Relaxed structures: Li2NbSbO6

In Li2NbSbO6, one Li atom in 8 (6-fold site) was replaced by Ni, Cd or Pb. All runs used one cell of 40 atoms, in which the atoms and the lattice relaxed.

Ni substituting for Li (6-fold site) in Li2NbSbO6 (R3), 1 in 8, spin-polarized, relaxed in PBE (VASP):
{"group": "R3", "cell": {"a": 10.394, "c": 13.904}, "sites": [["Li", "3a", 0, 0, 0.225], ["Li", "9b", 0.0049, 0.5038, 0.7197], ["Li", "9b", 0.1678, 0.8318, 0.5651], ["Nb", "3a", 0, 0, 0.5007], ["Nb", "9b", 0.165, 0.8309, 0.8407], ["Ni", "3a", 0, 0, 0.7027], ["O", "9b", 0.0169, 0.1685, 0.4323], ["O", "9b", 0.0215, 0.3488, 0.9311], ["O", "9b", 0.0223, 0.6734, 0.4345], ["O", "9b", 0.0232, 0.8491, 0.9339], ["O", "9b", 0.1519, 0.6732, 0.9324], ["O", "9b", 0.1524, 0.4839, 0.4312], ["O", "9b", 0.1571, 0.1444, 0.6024], ["O", "9b", 0.1642, 0.0204, 0.0987], ["Sb", "3a", 0, 0, 0.0076], ["Sb", "9b", 0.002, 0.5002, 0.0078]]}

Cd substituting for Li (6-fold site) in Li2NbSbO6 (R3), 1 in 8, relaxed in PBE (VASP):
{"group": "R3", "cell": {"a": 10.529, "c": 13.888}, "sites": [["Cd", "3a", 0, 0, 0.7383], ["Li", "3a", 0, 0, 0.2232], ["Li", "9b", 0.0015, 0.497, 0.723], ["Li", "9b", 0.1626, 0.3343, 0.5644], ["Nb", "3a", 0, 0, 0.5058], ["Nb", "9b", 0.1683, 0.8266, 0.8408], ["O", "9b", 0.0003, 0.6869, 0.7623], ["O", "9b", 0.0219, 0.1662, 0.4325], ["O", "9b", 0.0233, 0.8514, 0.9259], ["O", "9b", 0.0282, 0.3542, 0.9329], ["O", "9b", 0.1349, 0.4599, 0.435], ["O", "9b", 0.1543, 0.6735, 0.9308], ["O", "9b", 0.1618, 0.0192, 0.0966], ["O", "9b", 0.1634, 0.1439, 0.6], ["Sb", "3a", 0, 0, 0.0039], ["Sb", "9b", 0.006, 0.5036, 0.0072]]}

Pb substituting for Li (6-fold site) in Li2NbSbO6 (R3), 1 in 8, relaxed in PBE (VASP):
{"group": "R3", "cell": {"a": 10.649, "c": 13.89}, "sites": [["Li", "3a", 0, 0, 0.2224], ["Li", "9b", 0.0003, 0.493, 0.7248], ["Li", "9b", 0.0009, 0.4941, 0.2324], ["Nb", "3a", 0, 0, 0.5074], ["Nb", "9b", 0.1723, 0.8265, 0.8398], ["O", "9b", 0.0016, 0.6899, 0.7612], ["O", "9b", 0.0241, 0.1639, 0.433], ["O", "9b", 0.0242, 0.8542, 0.9214], ["O", "9b", 0.0336, 0.3582, 0.9337], ["O", "9b", 0.1159, 0.4431, 0.4346], ["O", "9b", 0.1548, 0.6732, 0.93], ["O", "9b", 0.1586, 0.0194, 0.0951], ["O", "9b", 0.1655, 0.1408, 0.6005], ["Pb", "3a", 0, 0, 0.7526], ["Sb", "3a", 0, 0, 0.002], ["Sb", "9b", 0.0096, 0.5061, 0.0072]]}
